TaWTiC3 (R3)

TaWTiC3 was built from TaWMoC3 (R3; itself made from WC by substitution) by replacing Mo by Ti.

r2SCAN: meta-GGA DFT, gave the structure
HSE06: hybrid DFT, relaxed for itself

Computing times, on virtual CPUs of a shared AMD EPYC server
Method | k-points | One run
r2SCAN | 10×10×10 | 88 s on 1 CPU
r2SCAN+SOC | 10×10×10 | 3 min on 1 CPU
HSE06 | 8×8×8 | 64 s on 4 CPUs
HSE12s | 8×8×8 | 62 s on 4 CPUs
One run is the wall time to compute the 6-atom cell from scratch, at fixed geometry with those k-points, plus any analysis of its bands, orbitals and charges, which differs between methods.

The formation energy's elemental references include diamond-cubic C. The plasma energy is the unscreened one, from the bands' slopes on the Fermi surface, which was sampled on a fine grid of its own, and not on the k-mesh. It is not the plasmon's energy, which is shifted by transitions between bands. Among metals that have been measured, Drude fits to optical data mostly come within 10% of such values for simple and noble metals. They are up to about 40% lower for transition metals and their compounds, and lower still for strongly correlated ones. The mean over directions is a root mean square. Spin-orbit coupling can matter with Ta and W: in tests on metals with 5d elements, it lowered the plasma energy by 5% typically and 17% at most. The product ρλ of resistivity and mean free path follows from the Fermi surface alone, which was sampled on a fine grid of its own, and not on the k-mesh. It assumes one mean free path λ for all electrons, and gives neither ρ nor λ by itself. The smaller it is, the less resistivity a thin film's or wire's surfaces add. As a guide to real films it is rough: among metals that have been measured, fits to resistivity against thickness match it for some, and are larger for most, at times tenfold. The mean over directions is a harmonic one. Spin-orbit coupling can matter with Ta and W: in tests on W and Pt, it raised ρλ by 10 to 25%. HSE06 tends to make a metal's bands too wide and its moments too large, so a GGA is often nearer to measurement.

Property | r2SCAN | HSE06
Formation energy (eV/atom) | −0.210 | −0.146
Volume per atom (Å³) | 10.88 | 10.77
Drude plasma energy (mean over directions), in eV | 4.45 | n/a
Resistivity times mean free path, ρλ (mean over directions), in 10⁻¹⁶ Ω m² | 7.83 | n/a

It has no band gap in r2SCAN, and the states at the Fermi level are mainly Ti d, W d and Ta d. It has none in HSE06 or HSE12s either.

At 0 K, r2SCAN finds an imaginary vibration in a supercell of 162 atoms, which may only come from too few k-points, though PBEsol in a DFT program finds no imaginary vibration in a supercell of 162 atoms.

The crystal is trigonal (R3). Its primitive cell in extended XYZ format, in Å:
6
Lattice="2.5903 1.4955 2.8081 -2.5903 1.4955 2.8081 0 -2.9911 2.8081" pbc="T T T"
C 0.809 1.504 4.207
C -1.707 -0.051 4.207
C 0.897 -1.453 4.207
Ti 0 0 2.848
Ta 0 0 8.417
W 0 0 5.6